Relaxed structures: Al5GaN6

Films of Al5GaN6 with (10-10) faces were cut to different thicknesses. Each has the bulk's composition, and bare surfaces. Indices refer to the conventional cell of the ordered crystal (P31m). On the hexagonal axes of the simpler crystal in which Al and Ga aren't told apart, (10-10) is of the type {11-20}. The in-plane lattice was held at the bulk's, and all atoms relaxed.

The (10-10) surface of Al5GaN6 (P31m), 4.7 Å film, relaxed in PBEsol (Quantum ESPRESSO):
12
Lattice="5.4116 0 0 0 5.0288 0 0 0 16.1957" pbc="T T F"
N 4.507 0.67 6.481
N 0.918 3.182 6.547
Al 4.684 2.448 6.692
Al 0.734 4.962 6.691
Ga 3.598 0.049 8.098
N 1.761 0.659 8.098
Al 1.81 2.57 8.098
N 3.615 3.113 8.098
Al 4.684 2.448 9.504
Al 0.734 4.962 9.505
N 0.918 3.182 9.649
N 4.507 0.67 9.715

The (10-10) surface of Al5GaN6 (P31m), 9.4 Å film, relaxed in PBEsol (Quantum ESPRESSO):
24
Lattice="5.4116 0 0 0 5.0288 0 0 0 20.8804" pbc="T T F"
N 4.513 0.664 6.478
N 0.9 3.177 6.559
Al 4.68 2.432 6.726
Al 0.727 4.95 6.72
Ga 3.597 0.027 8.039
N 1.764 0.646 8.083
Al 1.807 2.548 8.053
N 3.608 3.097 8.095
Al 0.903 0.023 9.673
N 4.528 0.636 9.687
Al 4.526 2.541 9.683
N 0.916 3.146 9.655
Al 3.609 0.023 11.207
N 1.823 0.636 11.194
Al 1.821 2.541 11.197
N 3.622 3.146 11.225
Ga 0.891 0.027 12.841
N 4.469 0.646 12.797
Al 4.513 2.548 12.828
N 0.903 3.097 12.786
Al 1.974 2.432 14.155
Al 3.433 4.95 14.16
N 3.606 3.177 14.322
N 1.807 0.664 14.402

The (10-10) surface of Al5GaN6 (P31m), 14.1 Å film, relaxed in PBEsol (Quantum ESPRESSO):
36
Lattice="5.4116 0 0 0 5.0288 0 0 0 25.5652" pbc="T T F"
N 4.51 0.661 6.475
N 0.897 3.174 6.558
Al 4.677 2.429 6.724
Al 0.725 4.947 6.716
Ga 3.595 0.023 8.037
N 1.762 0.643 8.079
Al 1.804 2.545 8.053
N 3.605 3.093 8.094
Al 0.901 0.018 9.665
N 4.526 0.632 9.684
Al 4.524 2.537 9.68
N 0.914 3.141 9.657
Al 3.612 0.02 11.214
N 1.829 0.635 11.182
Al 1.815 2.537 11.209
N 3.613 3.145 11.223
Ga 0.905 0.015 12.783
N 4.469 0.634 12.783
Al 4.505 2.536 12.783
N 0.908 3.082 12.783
N 3.613 3.145 14.343
Al 3.612 0.02 14.351
N 1.829 0.635 14.383
Al 1.815 2.537 14.357
Al 0.901 0.018 15.9
N 4.526 0.632 15.881
Al 4.524 2.537 15.885
N 0.914 3.141 15.908
Ga 3.595 0.023 17.528
N 1.762 0.643 17.486
Al 1.804 2.545 17.512
N 3.605 3.093 17.472
Al 4.677 2.429 18.841
Al 0.725 4.947 18.849
N 0.897 3.174 19.007
N 4.51 0.661 19.09
